Relaxed structures: ZnAlAsS

In ZnAlAsS, one Al atom in 16 was replaced by Cd or Hg. All runs used one cell of 64 atoms, in which the atoms and the lattice relaxed.

ZnAlAsS (R3m), relaxed in r2SCAN+D3(BJ)-ATM:
{"group": "R3m", "cell": {"a": 3.917, "c": 18.998}, "sites": [["Al", "3a", 0, 0, 0.497], ["As", "3a", 0, 0, 0.8731], ["S", "3a", 0, 0, 0.3758], ["Zn", "3a", 0, 0, 0.9999]]}

Cd substituting for Al in ZnAlAsS (R3m), 1 in 16, spin-polarized, relaxed in r2SCAN:
{"group": "R3m", "cell": {"a": 15.736, "c": 19.18}, "sites": [["Al", "9b", 0.0007, 0.5003, 0.0036], ["Al", "9b", 0.0834, 0.1668, 0.6699], ["Al", "9b", 0.1666, 0.0833, 0.337], ["Al", "18c", 0.0001, 0.2511, 0.0036], ["As", "3a", 0, 0, 0.6266], ["As", "9b", 0.0835, 0.1671, 0.2947], ["As", "9b", 0.1667, 0.3334, 0.9601], ["As", "9b", 0.1772, 0.0886, 0.9563], ["As", "18c", 0.0845, 0.4168, 0.2932], ["Cd", "3a", 0, 0, 0.0019], ["S", "3a", 0, 0, 0.1333], ["S", "9b", 0.0017, 0.5008, 0.1233], ["S", "9b", 0.0833, 0.1666, 0.7902], ["S", "9b", 0.1668, 0.0834, 0.4575], ["S", "18c", 0.0001, 0.2498, 0.1241], ["Zn", "3a", 0, 0, 0.5003], ["Zn", "9b", 0.0825, 0.165, 0.1686], ["Zn", "9b", 0.1667, 0.3334, 0.8336], ["Zn", "9b", 0.1686, 0.0843, 0.8316], ["Zn", "18c", 0.0834, 0.4162, 0.1668]]}

Cd substituting for Al in ZnAlAsS (R3m), 1 in 16, spin-polarized, relaxed in PBEsol:
{"group": "R3m", "cell": {"a": 15.673, "c": 19.117}, "sites": [["Al", "9b", 0.0006, 0.5003, 0.0039], ["Al", "9b", 0.0834, 0.1669, 0.6701], ["Al", "9b", 0.1667, 0.0834, 0.3373], ["Al", "18c", 0.0826, 0.4159, 0.6705], ["As", "3a", 0, 0, 0.6261], ["As", "9b", 0.0001, 0.5, 0.6262], ["As", "9b", 0.0835, 0.1671, 0.2942], ["As", "9b", 0.176, 0.088, 0.956], ["As", "18c", 0.0843, 0.4168, 0.2926], ["Cd", "3a", 0, 0, 0.003], ["S", "3a", 0, 0, 0.1335], ["S", "9b", 0.0016, 0.5008, 0.1241], ["S", "9b", 0.0833, 0.1667, 0.7909], ["S", "9b", 0.1668, 0.0834, 0.4582], ["S", "18c", 0.0001, 0.2497, 0.1248], ["Zn", "3a", 0, 0, 0.4997], ["Zn", "9b", 0.0826, 0.1652, 0.1681], ["Zn", "9b", 0.1667, 0.3334, 0.833], ["Zn", "9b", 0.1684, 0.0842, 0.8312], ["Zn", "18c", 0.0833, 0.4162, 0.1662]]}

Cd substituting for Al in ZnAlAsS (R3m), 1 in 16, spin-polarized, relaxed in r2SCAN+D3(BJ)-ATM:
{"group": "R3m", "cell": {"a": 15.675, "c": 19.112}, "sites": [["Al", "9b", 0.0007, 0.5003, 0.5037], ["Al", "9b", 0.0834, 0.1668, 0.1699], ["Al", "9b", 0.1666, 0.0833, 0.837], ["Al", "18c", 0.0001, 0.2511, 0.5036], ["As", "3a", 0, 0, 0.1266], ["As", "9b", 0.0835, 0.1671, 0.7946], ["As", "9b", 0.1667, 0.3334, 0.4601], ["As", "9b", 0.1772, 0.0886, 0.4562], ["As", "18c", 0.0844, 0.4168, 0.7931], ["Cd", "3a", 0, 0, 0.502], ["S", "3a", 0, 0, 0.6334], ["S", "9b", 0.0017, 0.5008, 0.6235], ["S", "9b", 0.0833, 0.1667, 0.2903], ["S", "9b", 0.1668, 0.0834, 0.9576], ["S", "18c", 0.0001, 0.2497, 0.6242], ["Zn", "3a", 0, 0, 0.0002], ["Zn", "9b", 0.0826, 0.1651, 0.6685], ["Zn", "9b", 0.1667, 0.3334, 0.3335], ["Zn", "9b", 0.1685, 0.0842, 0.3315], ["Zn", "18c", 0.0833, 0.4162, 0.6667]]}

Hg substituting for Al in ZnAlAsS (R3m), 1 in 16, relaxed in r2SCAN:
{"group": "R3m", "cell": {"a": 15.74, "c": 19.178}, "sites": [["Al", "9b", 0.0009, 0.5005, 0.0035], ["Al", "9b", 0.0833, 0.1667, 0.6701], ["Al", "9b", 0.1664, 0.0832, 0.3371], ["Al", "18c", 0.0005, 0.2519, 0.0042], ["As", "3a", 0, 0, 0.6269], ["As", "9b", 0.0834, 0.1669, 0.2945], ["As", "9b", 0.1667, 0.3334, 0.9604], ["As", "9b", 0.1798, 0.0899, 0.9561], ["As", "18c", 0.0845, 0.4169, 0.2934], ["Hg", "3a", 0, 0, 0.9943], ["S", "3a", 0, 0, 0.1312], ["S", "9b", 0.0021, 0.5011, 0.1232], ["S", "9b", 0.0833, 0.1665, 0.7905], ["S", "9b", 0.1668, 0.0834, 0.4577], ["S", "18c", 0.0001, 0.2497, 0.1245], ["Zn", "3a", 0, 0, 0.5005], ["Zn", "9b", 0.0816, 0.1632, 0.1684], ["Zn", "9b", 0.1667, 0.3333, 0.8337], ["Zn", "9b", 0.1692, 0.0846, 0.8313], ["Zn", "18c", 0.0835, 0.4162, 0.167]]}

Hg substituting for Al in ZnAlAsS (R3m), 1 in 16, relaxed in PBEsol:
{"group": "R3m", "cell": {"a": 15.677, "c": 19.117}, "sites": [["Al", "9b", 0.0008, 0.5004, 0.0038], ["Al", "9b", 0.0834, 0.1668, 0.6703], ["Al", "9b", 0.1665, 0.0833, 0.3374], ["Al", "18c", 0.0004, 0.2516, 0.0044], ["As", "3a", 0, 0, 0.6263], ["As", "9b", 0, 0.5, 0.6264], ["As", "9b", 0.0834, 0.1669, 0.294], ["As", "9b", 0.1785, 0.0892, 0.9557], ["As", "18c", 0.0843, 0.4168, 0.2928], ["Hg", "3a", 0, 0, 0.9969], ["S", "3a", 0, 0, 0.1317], ["S", "9b", 0.002, 0.501, 0.124], ["S", "9b", 0.0833, 0.1665, 0.7911], ["S", "9b", 0.1668, 0.0834, 0.4584], ["S", "18c", 0.0001, 0.2496, 0.1252], ["Zn", "3a", 0, 0, 0.4999], ["Zn", "9b", 0, 0.5, 0.4998], ["Zn", "9b", 0.0819, 0.1638, 0.1679], ["Zn", "9b", 0.1689, 0.0845, 0.8309], ["Zn", "18c", 0.0834, 0.4162, 0.1664]]}

Hg substituting for Al in ZnAlAsS (R3m), 1 in 16, relaxed in r2SCAN+D3(BJ)-ATM:
{"group": "R3m", "cell": {"a": 15.679, "c": 19.109}, "sites": [["Al", "9b", 0.0009, 0.5005, 0.5035], ["Al", "9b", 0.0833, 0.1667, 0.1702], ["Al", "9b", 0.1664, 0.0832, 0.8371], ["Al", "18c", 0.0006, 0.2519, 0.5043], ["As", "3a", 0, 0, 0.1268], ["As", "9b", 0.0834, 0.1669, 0.7944], ["As", "9b", 0.1667, 0.3334, 0.4603], ["As", "9b", 0.1799, 0.0899, 0.456], ["As", "18c", 0.0845, 0.4169, 0.7934], ["Hg", "3a", 0, 0, 0.4945], ["S", "3a", 0, 0, 0.6312], ["S", "9b", 0.0021, 0.5011, 0.6233], ["S", "9b", 0.0833, 0.1665, 0.2906], ["S", "9b", 0.1668, 0.0834, 0.9578], ["S", "18c", 0.0001, 0.2497, 0.6246], ["Zn", "3a", 0, 0, 0.0004], ["Zn", "9b", 0.0817, 0.1634, 0.6682], ["Zn", "9b", 0.1667, 0.3333, 0.3337], ["Zn", "9b", 0.1692, 0.0846, 0.3312], ["Zn", "18c", 0.0835, 0.4162, 0.6669]]}
